Magnetic moments of MoMnPb4 (P6222)

The starting structure is that of MoSn2 (P6222), with the Mo on one of its sites replaced by Mn, and Sn replaced by Pb.

VASP relaxed the atoms and the lattice in PBE, with PBE PAW potentials (Mn_pv, Mo_pv, Pb_d), a 520 eV cutoff, Gaussian smearing of 0.1 eV and 5×5×2 k-points along the computed cell's own vectors. The spins are collinear and spin–orbit coupling is left out, so no moment has an orbital part. An atom's moment is the part within a sphere round it, so the atoms' moments needn't add up to the cell's. In a test, such moments on V to Ni lay typically 0.2 to 0.4 μB from measured ordered moments. In a test, a search of spin orders like the one below ended with antiparallel spins for three in four known antiferromagnets, and with parallel ones for seven in eight ferromagnets.

Computing times, on virtual CPUs of a shared Intel Xeon server
Method | k-points | Work | Runs | Total CPU time
PBE (VASP) | 5×5×2 | 1 cell of 18 atoms, relaxed | 5 | 6.1 h
A total includes any relaxation, mostly from another method's geometry, and further runs for band edges, spin states, other properties or references, whose cells and meshes can differ.

The PBE formation energy is against the pure elements, each relaxed by the same method, and has no fitted corrections. In a test on known compounds, such values lay typically 0.05 eV per atom from measured enthalpies, and over 0.18 in one case of ten.

Net spin moment of the 18-atom cell: PBE gives 3.24 μB
Formation energy: PBE gives 0.337 eV/atom
Volume: PBE gives 23.50 Å³ per atom

In PBE the state given has antiparallel spins that don't cancel, and no gap or one of under 0.1 eV. Its spins started with sizes of 4 μB on Mn. The crystal was first relaxed from a start with parallel spins, and one other pattern of signs was then tried at that geometry. That lay 5 meV per atom of Mn below the first state, so it was relaxed in its turn and is the one given. The first had parallel spins, with a net moment of 9.44 μB for this cell. So small a difference leaves the true order open. The relaxation kept the symmetry of the atoms and their starting spins. Any distortions of under 0.02 Å were then averaged out.

As the formation energy is positive, the crystal is unstable against its elements in this method.

The crystal is hexagonal (P6222). Its 18-atom cell in extended XYZ format, in Å:
18
Lattice="5.807 0 0 -2.9035 5.029 0 0 0 14.4832" pbc="T T T"
Mn 0 0 0
Mn 0 0 4.828
Mn 0 0 9.655
Mo 2.904 0 0
Mo 1.452 2.515 4.828
Mo -1.452 2.515 9.655
Pb 2.904 0 5.632
Pb 1.452 2.515 10.46
Pb -1.452 2.515 0.804
Pb 2.904 0 8.851
Pb 1.452 2.515 13.679
Pb -1.452 2.515 4.024
Pb 0 1.69 7.242
Pb 4.343 0.845 12.069
Pb 1.464 0.845 2.414
Pb 1.44 4.184 2.414
Pb -1.44 4.184 12.069
Pb 2.904 3.339 7.242

Spin moments in μB, in the same order of atoms:
PBE: 3.44 3.44 −3.43 −0.13 −0.13 0.13 −0.02 0.03 −0.03 0.03 −0.02 −0.03 0.00 0.00 −0.03 −0.03 0.00 0.00